Relaxed structures: Mg2Fe3Ga

In Mg2Fe3Ga, every Ga atom was replaced by Al or In. Each began in the structure of Mg2Fe3Ga, and the atoms and the lattice relaxed within its symmetry.

Mg2Fe3Ga (R-3m), spin-polarized, relaxed in PBEsol (VASP):
{"group": "R-3m", "cell": {"a": 4.906, "c": 12.094}, "sites": [["Fe", "9d", 0, 0.5, 0.5], ["Ga", "3a", 0, 0, 0], ["Mg", "6c", 0, 0, 0.3779]]}

Mg2Fe3Ga (R-3m), spin-polarized, relaxed in LDA (our DFT code):
{"group": "R-3m", "cell": {"a": 4.809, "c": 11.932}, "sites": [["Fe", "9d", 0, 0.5, 0.5], ["Ga", "3a", 0, 0, 0], ["Mg", "6c", 0, 0, 0.3785]]}

Mg2Fe3Al (R-3m), spin-polarized, relaxed in LDA (our DFT code):
{"group": "R-3m", "cell": {"a": 4.801, "c": 11.991}, "sites": [["Al", "3a", 0, 0, 0], ["Fe", "9d", 0, 0.5, 0.5], ["Mg", "6c", 0, 0, 0.3793]]}

Mg2Fe3Al (R-3m), spin-polarized, relaxed in r2SCAN (our DFT code) (doubtful):
{"group": "R-3m", "cell": {"a": 5.011, "c": 12.473}, "sites": [["Al", "3a", 0, 0, 0], ["Fe", "9d", 0, 0.5, 0.5], ["Mg", "6c", 0, 0, 0.3755]]}

Mg2Fe3In (R-3m), spin-polarized, relaxed in LDA (our DFT code):
{"group": "R-3m", "cell": {"a": 4.856, "c": 13.041}, "sites": [["Fe", "9d", 0, 0.5, 0.5], ["In", "3a", 0, 0, 0], ["Mg", "6c", 0, 0, 0.3872]]}

Mg2Fe3In (R-3m), spin-polarized, relaxed in MS-PBEl (VASP):
{"group": "R-3m", "cell": {"a": 5.067, "c": 13.274}, "sites": [["Fe", "9d", 0, 0.5, 0.5], ["In", "3a", 0, 0, 0], ["Mg", "6c", 0, 0, 0.3792]]}

Mg2Fe3In (R-3m), spin-polarized, relaxed in r2SCAN (our DFT code):
{"group": "R-3m", "cell": {"a": 5.077, "c": 13.391}, "sites": [["Fe", "9d", 0, 0.5, 0.5], ["In", "3a", 0, 0, 0], ["Mg", "6c", 0, 0, 0.3803]]}
